Trigonal Al6TeSe2S3 from first principles

Al6TeSe2S3 was derived from Ga6TeSe2S3 (P3m1; itself made from GaSe by substitution) by replacing Ga by Al.

How was it computed?
We optimised the atoms and lattice with plane-wave HSE06+D3 in VASP, keeping the symmetry. For comparison we relaxed it with r2SCAN+D3(BJ) (VASP).

Computing times, on virtual CPUs of a shared Intel Xeon server
Method | k-points | One run
HSE06+D3 (VASP) | 3×3×1 | 4.4 min on 2 CPUs
r2SCAN+D3(BJ) (VASP) | 9×9×1 | 2.8 min on 1 CPU
r2SCAN+D4 (VASP) | 9×9×1 | 6.5 min on 4 CPUs
One run is the wall time to compute the 12-atom cell from scratch, at fixed geometry with those k-points, plus any analysis of its bands, orbitals and charges, which differs between methods. Semilocal runs correct the energies, forces and stresses of HSE06+D3 (VASP) for a coarse k-mesh, and a single run's time leaves them out.

Spin-orbit coupling is left out of the properties listed below, though the crystal holds Te. The formation energy's elemental references include the S8 molecule. Optical values are for the mean permittivity over polarisations, from direct transitions, broadened by 0.1 eV or more, and lack excitons, local fields and phonons. They have a k-mesh of their own (12×12×2), which can leave them a few per cent off. For HSE06+D3 they come from its own bands, often on a coarser mesh. The onset of absorption is not the band gap. In tests on known crystals, it was typically 23% too low in PBEsol and 8% too low in r2SCAN, but 9% too high with the hybrid HSE06. HSE06+D3 (VASP): In tests on layered crystals, this functional mostly had a layer's own lattice within 1%, but put the layers 2 to 3% too far apart. The HSE06+D3 k-mesh is coarse, which can put its gap about 0.1 eV off.

What does the calculation predict?
Property | HSE06+D3 | r2SCAN+D3(BJ)
Band gap (eV) | 1.03 | 0.63
Formation energy (eV/atom) | n/a | −0.822
Volume per atom (Å³) | 24.65 | 24.19
Onset of strong absorption (10 per μm), in eV | 3.42 | 2.96

In HSE06+D3 the gap is indirect; the valence edge is mainly Te p. LDA in the program Quantum ESPRESSO disagrees on the band gap, giving 0.06 eV. Local-orbital LDA in the program SIESTA disagrees on the band gap, giving 0.29 eV. The Bethe-Salpeter method HSE06+BSE in the program VASP has no result, as it failed a test of convergence.

What is known of its stability?
At 0 K, the machine-learned potential MACE-MPA-0+D3(BJ) finds no imaginary vibration in a supercell of 48 atoms.

Where are the atoms?
Trigonal, P3m1 (No. 156), with a = 3.698 Å, c = 24.973 Å
S 1c (2/3, 1/3, 0.0965), 1c (2/3, 1/3, 0.9153), 1b (1/3, 2/3, 0.4237)
Al 1a (0, 0, 0.0575), 1a (0, 0, 0.9543), 1c (2/3, 1/3, 0.3847), 1c (2/3, 1/3, 0.2816), 1b (1/3, 2/3, 0.7119), 1b (1/3, 2/3, 0.6092)
Se 1a (0, 0, 0.5628), 1b (1/3, 2/3, 0.2352)
Te 1a (0, 0, 0.7695)